CaGd2OS3 (Pnma)

The starting structure is that of CaLu2S4 (Pnma), with Lu replaced by Gd, and the S on one of its sites replaced by O.

VASP relaxed the atoms and the lattice in PBE+U, with PBE PAW potentials (O, S, Ca_pv, Gd), a 520 eV cutoff, Gaussian smearing of 0.05 eV, U = 6 eV on Gd f and 2×6×2 k-points along the computed cell's own vectors. The spins are collinear and spin–orbit coupling is left out, so no moment has an orbital part. An atom's moment is the part within a sphere round it, so the atoms' moments needn't add up to the cell's. In a test, a search of spin orders like the one below ended with antiparallel spins for three in four known antiferromagnets, and with parallel ones for seven in eight ferromagnets.

Computing times, on virtual CPUs of a shared server
Method | k-points | Work | Runs | Total CPU time
PBE+U (VASP) | 2×6×2 | 1 cell of 28 atoms, relaxed | 4 | 31 h
A total includes any relaxation, mostly from another method's geometry, and further runs for band edges, spin states, other properties or references, whose cells and meshes can differ.

The PBE+U formation energy is against the pure elements, each relaxed by the same method. It includes the fitted corrections of Wang et al. (2021) that the Materials Project uses: −0.687 eV for each O and −0.503 eV for each S. In a test on known compounds, such values lay typically 0.05 eV per atom from measured enthalpies, and over 0.18 in one case of ten. It doesn't show whether the crystal is stable against other compounds.

The crystal is orthorhombic (Pnma). Its 28-atom cell in fractional coordinates:
a, b, c = 12.87, 3.86, 12.085 Å; α, β, γ = 90°, 90°, 90°
O 0.525 0.75 0.9014
O 0.475 0.25 0.0986
O 0.025 0.75 0.5986
O 0.975 0.25 0.4014
S 0.7199 0.75 0.2842
S 0.2801 0.25 0.7158
S 0.2199 0.75 0.2158
S 0.7801 0.25 0.7842
S 0.7639 0.75 0.5478
S 0.2361 0.25 0.4522
S 0.2639 0.75 0.9522
S 0.7361 0.25 0.0478
S 0.9805 0.75 0.1418
S 0.0195 0.25 0.8582
S 0.4805 0.75 0.3582
S 0.5195 0.25 0.6418
Ca 0.8646 0.75 0.9391
Ca 0.1354 0.25 0.0609
Ca 0.3646 0.75 0.5609
Ca 0.6354 0.25 0.4391
Gd 0.5829 0.75 0.0949
Gd 0.4171 0.25 0.9051
Gd 0.0829 0.75 0.4051
Gd 0.9171 0.25 0.5949
Gd 0.6378 0.75 0.7432
Gd 0.3622 0.25 0.2568
Gd 0.1378 0.75 0.7568
Gd 0.8622 0.25 0.2432

Spin moments in μB, in the same order of atoms:
PBE+U: −0.04 −0.04 −0.04 −0.04 −0.03 −0.03 −0.03 −0.03 −0.02 −0.02 −0.02 −0.02 −0.02 −0.02 −0.02 −0.02 −0.01 −0.01 −0.01 −0.01 6.85 6.85 6.85 6.85 6.86 6.86 6.86 6.86

Property | Method and value
Net spin moment of the 28-atom cell | PBE+U gives 56.00 μB
Formation energy | PBE+U gives −2.651 eV/atom
Volume | PBE+U gives 21.44 Å³ per atom

In PBE+U the state given has parallel spins, and a gap at the computed k-points. Its spins started with sizes of 7 μB on Gd. The crystal was first relaxed from a start with parallel spins, and two other patterns of signs were then tried at that geometry. The first state is the one given. The nearest other had antiparallel spins that cancel, and lay within 1 meV per atom of Gd of it, above or below. So small a difference leaves the true order open. The relaxation kept the symmetry of the atoms and their starting spins. Any distortions of under 0.02 Å were then averaged out.